Relaxed structures: CsHg2InSe4

Films of CsHg2InSe4 were cut with (001), (010) or (100) faces. Each has the bulk's composition, and bare surfaces. Indices refer to the conventional cell of the ordered crystal (I222). The in-plane lattice was held at the bulk's, and all atoms relaxed.

The (001) surface of CsHg2InSe4 (I222), 13.8 Å film, relaxed in HSE06:
24
Lattice="6.8928 0 0 0 8.6866 0 0 0 25.3923" pbc="T T F"
Hg 3.446 0 6.255
Se 1.51 1.505 6.343
Se 5.383 7.181 6.343
In 0 0 7.846
Cs 3.446 4.343 7.983
Se 5.413 1.49 9.419
Se 1.48 7.197 9.419
Hg 3.446 0 9.513
Hg 0 4.343 11.054
Se 1.962 2.854 11.15
Se 4.931 5.833 11.15
Cs 0 0 12.696
In 3.446 4.343 12.696
Se 4.931 2.854 14.242
Se 1.962 5.833 14.242
Hg 0 4.343 14.338
Hg 3.446 0 15.88
Se 1.48 1.49 15.973
Se 5.413 7.197 15.973
Cs 3.446 4.343 17.409
In 0 0 17.547
Se 5.383 1.505 19.049
Se 1.51 7.181 19.049
Hg 3.446 0 19.137

The (001) surface of CsHg2InSe4 (I222), 13.8 Å film, relaxed in PBEsol:
24
Lattice="6.8407 0 0 0 8.372 0 0 0 25.3923" pbc="T T F"
Hg 3.42 0 6.565
Se 1.486 1.495 6.577
Se 5.355 6.877 6.577
In 0 0 8.099
Cs 3.42 4.186 8.117
Se 5.367 1.523 9.639
Se 1.474 6.849 9.639
Hg 3.42 0 9.724
Hg 0 4.186 11.098
Se 1.953 2.678 11.157
Se 4.888 5.694 11.157
Cs 0 0 12.696
In 3.42 4.186 12.696
Se 4.888 2.678 14.235
Se 1.953 5.694 14.235
Hg 0 4.186 14.294
Hg 3.42 0 15.668
Se 1.474 1.523 15.754
Se 5.367 6.849 15.754
In 0 0 17.294
Cs 3.42 4.186 17.275
Hg 3.42 0 18.828
Se 5.355 1.495 18.815
Se 1.486 6.877 18.815

The (001) surface of CsHg2InSe4 (I222), 13.8 Å film, relaxed in r2SCAN:
24
Lattice="6.9025 0 0 0 8.5739 0 0 0 25.3923" pbc="T T F"
Hg 3.451 0 6.436
Se 1.504 1.499 6.479
Se 5.398 7.075 6.479
In 0 0 7.995
Cs 3.451 4.287 8.025
Se 5.412 1.513 9.54
Se 1.491 7.061 9.54
Hg 3.451 0 9.632
Hg 0 4.287 11.083
Se 1.965 2.786 11.156
Se 4.938 5.788 11.156
Cs 0 0 12.696
In 3.451 4.287 12.696
Se 4.938 2.786 14.236
Se 1.965 5.788 14.236
Hg 0 4.287 14.31
Hg 3.451 0 15.761
Se 1.491 1.513 15.852
Se 5.412 7.061 15.852
In 0 0 17.398
Cs 3.451 4.287 17.367
Se 5.398 1.499 18.913
Se 1.504 7.075 18.913
Hg 3.451 0 18.956

The (010) surface of CsHg2InSe4 (I222), 12.6 Å film, relaxed in HSE06:
24
Lattice="9.62 0 0 0 6.8928 0 0 0 24.3952" pbc="T T F"
Se 8.022 1.981 6.381
Se 1.598 4.912 6.381
In 0 3.446 7.821
Hg 7.993 0.069 7.915
Cs 4.81 3.446 7.888
Hg 1.627 6.824 7.915
Se 1.551 1.95 9.331
Se 8.069 4.943 9.331
Se 6.351 1.487 10.705
Se 3.269 5.405 10.705
Cs 0 0 12.198
In 4.81 0 12.198
Hg 3.165 3.446 12.198
Hg 6.455 3.446 12.198
Se 3.269 1.487 13.691
Se 6.351 5.405 13.691
Se 8.069 1.95 15.064
Se 1.551 4.943 15.064
Hg 1.627 0.069 16.48
Cs 4.81 3.446 16.508
Hg 7.993 6.824 16.48
In 0 3.446 16.575
Se 1.598 1.981 18.015
Se 8.022 4.912 18.015

The (010) surface of CsHg2InSe4 (I222), 12.6 Å film, relaxed in PBEsol:
24
Lattice="9.1968 0 0 0 6.8407 0 0 0 24.3952" pbc="T T F"
Se 7.704 1.913 6.54
Se 1.493 4.928 6.54
Cs 4.598 3.42 7.939
In 0 3.42 8.032
Hg 7.623 0.065 8.148
Hg 1.573 6.776 8.148
Se 1.58 1.969 9.548
Se 7.616 4.872 9.548
Se 6.101 1.483 10.667
Se 3.096 5.358 10.667
Cs 0 0 12.198
In 4.598 0 12.198
Hg 3.002 3.42 12.198
Hg 6.195 3.42 12.198
Se 3.096 1.483 13.728
Se 6.101 5.358 13.728
Se 7.616 1.969 14.847
Se 1.58 4.872 14.847
Hg 1.573 0.065 16.248
Hg 7.623 6.776 16.248
In 0 3.42 16.363
Cs 4.598 3.42 16.456
Se 1.493 1.913 17.855
Se 7.704 4.928 17.855

The (010) surface of CsHg2InSe4 (I222), 12.6 Å film, relaxed in r2SCAN:
24
Lattice="9.3969 0 0 0 6.9025 0 0 0 24.3952" pbc="T T F"
Se 7.88 1.942 6.442
Se 1.517 4.961 6.442
In 0 3.451 7.924
Cs 4.698 3.451 7.867
Hg 7.804 0.056 8.017
Hg 1.593 6.846 8.017
Se 1.571 1.973 9.436
Se 7.826 4.93 9.436
Se 6.213 1.497 10.681
Se 3.183 5.405 10.681
Cs 0 0 12.198
In 4.698 0 12.198
Hg 3.086 3.451 12.198
Hg 6.311 3.451 12.198
Se 3.183 1.497 13.714
Se 6.213 5.405 13.714
Se 7.826 1.973 14.959
Se 1.571 4.93 14.959
Hg 1.593 0.056 16.378
Hg 7.804 6.846 16.378
In 0 3.451 16.471
Cs 4.698 3.451 16.529
Se 1.517 1.942 17.954
Se 7.88 4.961 17.954

The (100) surface of CsHg2InSe4 (I222), 13.7 Å film, relaxed in HSE06:
32
Lattice="8.6866 0 0 0 9.62 0 0 0 26.206" pbc="T T F"
Se 6.214 1.023 6.251
Se 2.472 8.597 6.251
Cs 4.343 4.81 7.482
In 4.343 0 7.757
Hg 6.967 2.266 8.206
Hg 1.72 7.354 8.206
Se 2.995 1.671 9.261
Se 5.692 7.949 9.261
Se 6.712 3.765 10.127
Se 1.975 5.855 10.127
Hg 4.417 1.757 11.276
Hg 4.27 7.863 11.276
Cs 0 0 11.477
In 0 4.81 11.455
Se 1.415 3.16 12.853
Se 7.272 6.46 12.853
Se 5.758 1.65 13.353
Se 2.928 7.97 13.353
Cs 4.343 4.81 14.729
In 4.343 0 14.751
Hg 0.073 3.053 14.93
Hg 8.613 6.567 14.93
Se 2.368 1.045 16.079
Se 6.318 8.575 16.079
Se 7.338 3.139 16.945
Se 1.349 6.481 16.945
Hg 2.623 2.544 18
Hg 6.063 7.076 18
In 0 4.81 18.449
Cs 0 0 18.724
Se 1.871 3.787 19.955
Se 6.816 5.833 19.955

The (100) surface of CsHg2InSe4 (I222), 13.7 Å film, relaxed in PBEsol:
32
Lattice="8.372 0 0 0 9.1968 0 0 0 26.206" pbc="T T F"
Se 6.061 0.988 6.205
Se 2.311 8.209 6.205
Cs 4.186 4.598 7.404
In 4.186 0 7.728
Hg 6.746 2.145 8.232
Hg 1.626 7.052 8.232
Se 2.782 1.602 9.251
Se 5.59 7.595 9.251
Se 6.397 3.625 10.145
Se 1.975 5.572 10.145
Hg 4.244 1.697 11.246
Hg 4.128 7.5 11.246
Cs 0 0 11.39
In 0 4.598 11.518
Se 1.438 2.972 12.899
Se 6.934 6.225 12.899
Se 5.624 1.626 13.307
Se 2.748 7.571 13.307
In 4.186 0 14.688
Cs 4.186 4.598 14.816
Hg 0.058 2.901 14.96
Hg 8.314 6.296 14.96
Se 2.211 0.973 16.061
Se 6.161 8.223 16.061
Se 6.968 2.997 16.955
Se 1.404 6.2 16.955
Hg 2.56 2.453 17.974
Hg 5.812 6.743 17.974
In 0 4.598 18.478
Cs 0 0 18.802
Se 1.875 3.61 20.001
Se 6.497 5.586 20.001

The (100) surface of CsHg2InSe4 (I222), 13.7 Å film, relaxed in r2SCAN:
32
Lattice="8.5739 0 0 0 9.3969 0 0 0 26.206" pbc="T T F"
Se 6.152 1.022 6.197
Se 2.422 8.374 6.197
Cs 4.287 4.698 7.37
In 4.287 0 7.719
Hg 6.888 2.205 8.203
Hg 1.686 7.192 8.203
Se 2.89 1.624 9.237
Se 5.684 7.772 9.237
Se 6.597 3.697 10.125
Se 1.977 5.7 10.125
Hg 4.326 1.714 11.255
Hg 4.248 7.683 11.255
Cs 0 0 11.38
In 0 4.698 11.481
Se 1.425 3.067 12.891
Se 7.149 6.33 12.891
Se 5.712 1.631 13.315
Se 2.862 7.765 13.315
In 4.287 0 14.725
Cs 4.287 4.698 14.826
Hg 0.039 2.984 14.951
Hg 8.535 6.413 14.951
Se 2.31 1.001 16.081
Se 6.264 8.396 16.081
Se 7.177 3.074 16.969
Se 1.397 6.323 16.969
Hg 2.601 2.494 18.003
Hg 5.973 6.903 18.003
In 0 4.698 18.487
Cs 0 0 18.836
Se 1.865 3.676 20.009
Se 6.709 5.721 20.009
